Cubic CsTl2FeF6 from first principles

The starting structure is that of KMoTl2F6 (Fm-3m), with Mo replaced by Fe, and K replaced by Cs.

Method
VASP relaxed the atoms and the lattice in PBE+U, with PBE PAW potentials (F, Fe_pv, Cs_sv, Tl_d), a 520 eV cutoff, Gaussian smearing of 0.05 eV, U = 5.3 eV on Fe d and 4×4×4 k-points along the computed cell's own vectors. r2SCAN was run once at that geometry, with no U, from the same starting spins. The spins are collinear and spin–orbit coupling is left out, so no moment has an orbital part. An atom's moment is the part within a sphere round it, so the atoms' moments needn't add up to the cell's. In a test, such moments on V to Ni lay typically 0.2 to 0.4 μB from measured ordered moments. In a test, a search of spin orders like the one below ended with antiparallel spins for three in four known antiferromagnets, and with parallel ones for seven in eight ferromagnets.

Computing times, on virtual CPUs of a shared server
Method | k-points | Work | Runs | Total CPU time
PBE+U (VASP) | 4×4×4 | 1 cell of 10 atoms, relaxed | 7 | 2.2 h
r2SCAN (VASP) | 4×4×4 | 1 cell of 10 atoms, fixed geometry | 1 | 9.8 min
A total includes any relaxation, mostly from another method's geometry, and further runs for band edges, spin states, other properties or references, whose cells and meshes can differ.

A machine-learned potential finds that the relaxed structure, once disturbed, distorts and gains about 71 meV per atom or more. The PBE+U formation energy is against the pure elements, each relaxed by the same method but with no U on Fe. It includes the fitted corrections of Wang et al. (2021) that the Materials Project uses: −0.462 eV for each F and −2.256 eV for each Fe. In a test on known compounds, such values lay typically 0.05 eV per atom from measured enthalpies, and over 0.18 in one case of ten. It doesn't show whether the crystal is stable against other compounds.

Structure
The crystal is cubic, Fm-3m (No. 225), with a = 9.489 Å. These and the sites are of the conventional cell, and the computed one has 10 atoms.

Element | Site | Position | Spin moment in PBE+U (μB) | Spin moment in r2SCAN (μB)
F | 24e | 0, 0, 0.2066 | 0.08 | 0.10
Fe | 4a | 0, 0, 0 | 4.42 | 4.28
Cs | 4b | 0, 0, 1/2 | 0.01 | 0.01
Tl | 8c | 1/4, 1/4, 1/4 | 0.00 | 0.00

Results
Net spin moment of the 10-atom cell: PBE+U gives 5.00 μB, r2SCAN gives 5.00 μB
Formation energy: PBE+U gives −2.454 eV/atom
Volume: PBE+U gives 21.36 Å³ per atom

In PBE+U the state given has parallel spins, and a gap at the computed k-points. Its spins started with sizes of 5 μB on Fe. The crystal was first relaxed from a start with parallel spins, and two other patterns of signs were then tried at that geometry. The first state is the one given. The nearest other had antiparallel spins that cancel, and lay within 1 meV per atom of Fe of it, above or below. So small a difference leaves the true order open. The relaxation kept the symmetry of the atoms and their starting spins. Any distortions of under 0.02 Å were then averaged out.